Relaxed structures: Ru2Sb2TeS

Films of Ru2Sb2TeS were cut with (001) or (100) faces. Each has the bulk's composition, and bare surfaces. Indices refer to the conventional cell of the ordered crystal (P21). The in-plane lattice was held at the bulk's, and all atoms relaxed.

The (100) surface of Ru2Sb2TeS (P21), 11.9 Å film, relaxed in PBE (VASP):
24
Lattice="6.4164 0 0 0 6.5231 0 0 0 23.2412" pbc="T T F"
Sb 0.947 3.807 6.498
Sb 2.352 0.409 6.703
Ru 3.186 2.858 7.35
Te 5.552 1.846 7.58
Ru 0.016 5.923 7.555
S 4.071 5.088 7.73
Te 2.307 2.054 9.547
S 0.853 5.334 9.568
Ru 6.413 1.054 9.937
Ru 3.159 4.457 9.853
Sb 5.552 3.521 10.747
Sb 4.091 0.216 10.79
Sb 0.882 1.214 12.451
Sb 2.344 4.432 12.495
Ru 3.205 0.377 13.304
Ru 6.367 3.496 13.389
S 4.061 2.619 13.673
Te 5.515 5.9 13.695
S 0.862 2.866 15.511
Ru 3.225 2.03 15.686
Te 2.343 6.108 15.661
Ru 6.395 5.096 15.891
Sb 5.56 1.021 16.538
Sb 4.155 4.146 16.743
